Relaxed structures: InSiO3

In InSiO3, a fraction x of the Si atoms was replaced by Sn. Every composition used one cell of 10 atoms with 2 of these sites, and the atoms and the lattice relaxed.

InSiO3 (P-31m), relaxed in BLYP (SIESTA):
{"group": "P-31m", "cell": {"a": 5.345, "c": 5.85}, "sites": [["In", "2c", "1/3", "2/3", 0], ["O", "6k", 0, 0.303, 0.2079], ["Si", "2e", 0, 0, 0.2978]]}

In2SnSiO6 (P31m), relaxed in PBEsol (VASP):
{"group": "P31m", "cell": {"a": 5.359, "c": 6.211}, "sites": [["In", "2b", "1/3", "2/3", 0.9945], ["O", "3c", 0, 0.3389, 0.1809], ["O", "3c", 0, 0.7013, 0.802], ["Si", "1a", 0, 0, 0.7404], ["Sn", "1a", 0, 0, 0.3218]]}

In2SnSiO6 (P31m), relaxed in r2SCAN (VASP):
{"group": "P31m", "cell": {"a": 5.349, "c": 6.238}, "sites": [["In", "2b", "1/3", "2/3", 0.9946], ["O", "3c", 0, 0.3371, 0.1799], ["O", "3c", 0, 0.7032, 0.8033], ["Si", "1a", 0, 0, 0.7386], ["Sn", "1a", 0, 0, 0.3225]]}

In2SnSiO6 (P31m), relaxed in BLYP (SIESTA):
{"group": "P31m", "cell": {"a": 5.526, "c": 6.346}, "sites": [["In", "2b", "1/3", "2/3", 0.9951], ["O", "3c", 0, 0.3427, 0.1806], ["O", "3c", 0, 0.7045, 0.7995], ["Si", "1a", 0, 0, 0.7458], ["Sn", "1a", 0, 0, 0.3237]]}

InSnO3 (P-31m), relaxed in HSE06 (VASP):
{"group": "P-31m", "cell": {"a": 5.481, "c": 6.572}, "sites": [["In", "2c", "1/3", "2/3", 0], ["O", "6k", 0, 0.3354, 0.1775], ["Sn", "2e", 0, 0, 0.2873]]}

InSnO3 (P-31m), relaxed in BLYP (SIESTA):
{"group": "P-31m", "cell": {"a": 5.679, "c": 6.735}, "sites": [["In", "2c", "1/3", "2/3", 0], ["O", "6k", 0, 0.341, 0.1801], ["Sn", "2e", 0, 0, 0.2844]]}
